YGa2InN4 (R-3m)

YGa2InN4 was built from YSc2InN4 (R-3m; itself made from ScN by substitution) by replacing Sc by Ga.

PBEsol: plane-wave DFT (VASP), gave the structure
PET-MAD-S 1.6+D3(BJ): machine-learned potential, relaxed for itself
LAK: meta-GGA DFT (VASP), at the PBEsol geometry

Computing times, on virtual CPUs of a shared server
Method | k-points | One run
PBEsol (VASP) | 8×8×8 | 2.9 min on 2 CPUs
LAK (VASP) | 8×8×8 | 7.1 min on 4 CPUs
PET-MAD-S 1.6+D3(BJ) | n/a | under 1 s on 1 CPU
One run is the wall time to compute the 8-atom cell from scratch, at fixed geometry with those k-points, plus any analysis of its bands, orbitals and charges, which differs between methods.

A machine-learned potential finds that this structure, once disturbed, distorts and gains at least 75 meV per atom. In PBEsol, the valence edge lies off the points of symmetry and was only roughly located, which at times puts the hole mass 10% or more off.

{"space_group": "R-3m (No. 166, hexagonal axes)", "abc_angstrom": [3.208, 3.208, 30.726], "angles": [90, 90, 120], "sites": [["N", "6c", 0, 0, 0.3787], ["N", "6c", 0, 0, 0.1208], ["Ga", "6c", 0, 0, 0.2501], ["Y", "3b", 0, 0, 0.5], ["In", "3a", 0, 0, 0]]}

Y has 6 N at 2.33 Å; In has 6 N at 2.32 Å; Ga has 6 N at 2.18 to 2.19 Å.

At 0 K, PET-MAD-S 1.6+D3(BJ) finds no imaginary vibration in a supercell of 32 atoms.

Property | Method and value
Band gap (eV) | PBEsol gives 1.13, LAK gives 2.06
Formation energy (eV/atom) | PBEsol gives −0.448, PET-MAD-S 1.6+D3(BJ) gives −0.579
Volume per atom (Å³) | PBEsol gives 11.41, PET-MAD-S 1.6+D3(BJ) gives 11.32
Bulk modulus (GPa) | PET-MAD-S 1.6+D3(BJ) gives 211
Harmonic-mean electron mass (m_e) | PBEsol gives 0.272
Harmonic-mean hole mass (m_e) | PBEsol gives 0.73

In PBEsol the gap is indirect; the valence edge is mainly N p; the conduction edge is mainly Y d, In s and Ga s.